Monoclinic InB4AlSb6 from first principles

InB4AlSb6 was derived from InGa4AlSb6 (Cm; itself made from GaSb by substitution) by replacing Ga by B.

Method
PBE: plane-wave DFT (VASP), gave the structure
PET-OMAD-S: machine-learned potential, relaxed for itself

Computing times, on virtual CPUs of a shared server
Method | k-points | One run
PBE (VASP) | 7×7×7 | 2.5 min on 8 CPUs
PET-OMAD-S | n/a | under 1 s on 1 CPU
One run is the wall time to compute the 12-atom cell from scratch, at fixed geometry with those k-points, plus any analysis of its bands, orbitals and charges, which differs between methods.

The density of states is a broadened average over interpolated bands, and can be 20% or more from the value at the Fermi level itself.

Structure
The crystal is monoclinic (Cm). Its primitive cell in extended XYZ format, in Å:
12
Lattice="-3.9468 0 0 1.9734 6.7133 0.0342 1.9734 1.7871 -10.3792" pbc="T T T"
Al 0 7.282 -3.271
B 0 0.064 -0.049
B 0 4.754 -8.776
B -1.973 4.23 -5.159
B 0 3.755 -1.632
In 1.973 7.792 -7.01
Sb 0 2.499 -9.361
Sb 1.973 5.078 -7.441
Sb -1.973 1.999 -5.423
Sb 0 4.706 -3.878
Sb 0 1.422 -1.88
Sb -1.973 4.403 -0.415

Stability
At 0 K, PET-OMAD-S finds no imaginary vibration in a supercell of 48 atoms. In PBE it is unstable against its elements.

Properties
Method | Formation energy (eV/atom) | Volume per atom (Å³) | Bulk modulus (GPa) | Density of states within 0.4 eV of E_F (states/eV per atom)
PBE | 0.424 | 22.94 | n/a | 0.11
PET-OMAD-S | 0.402 | 21.90 | 73 | n/a

It has no band gap in PBE.